Relaxed structures: CoNi3Si8

The amount of As in CoNi3Si8 was varied, by putting it in place of one Si atom (next to 2 Co, 2 Ni and 6 Si) in cells of 24 and 12 atoms. In each cell the atoms and the lattice relaxed.

As substituting for Si (next to 2 Co, 2 Ni and 6 Si) in CoNi3Si8 (Pmmm), 6.25% As, relaxed in PBEsol (VASP):
{"group": "Fmm2", "cell": {"a": 7.618, "b": 15.225, "c": 10.793}, "sites": [["As", "4a", 0, 0, 0.1248], ["Co", "8d", 0.2466, 0, 0.7513], ["Ni", "8b", 0.25, 0.25, 0.2511], ["Ni", "8c", 0, 0.1263, 0.4996], ["Ni", "8c", 0, 0.1289, 0.9976], ["Si", "4a", 0, 0, 0.3777], ["Si", "4a", 0, 0, 0.6259], ["Si", "4a", 0, 0, 0.8691], ["Si", "8c", 0, 0.2492, 0.374], ["Si", "8c", 0, 0.2498, 0.1264], ["Si", "16e", 0.2451, 0.1257, 0.6262], ["Si", "16e", 0.2499, 0.1234, 0.8744]]}

As substituting for Si (next to 2 Co, 2 Ni and 6 Si) in CoNi3Si8 (Pmmm), 12.5% As, relaxed in PBEsol (VASP):
12
Lattice="3.8352 0 0 0 5.3866 0 0 0 7.7063" pbc="T T T"
As 0 1.333 0
Co 1.918 2.725 0
Si 0 4.027 0
Si 1.918 4.032 1.907
Si 1.918 1.36 1.981
Ni 0 5.363 1.995
Si 0 1.368 3.853
Ni 1.918 2.717 3.853
Si 0 4.026 3.853
Si 1.918 1.36 5.725
Ni 0 5.363 5.711
Si 1.918 4.032 5.8
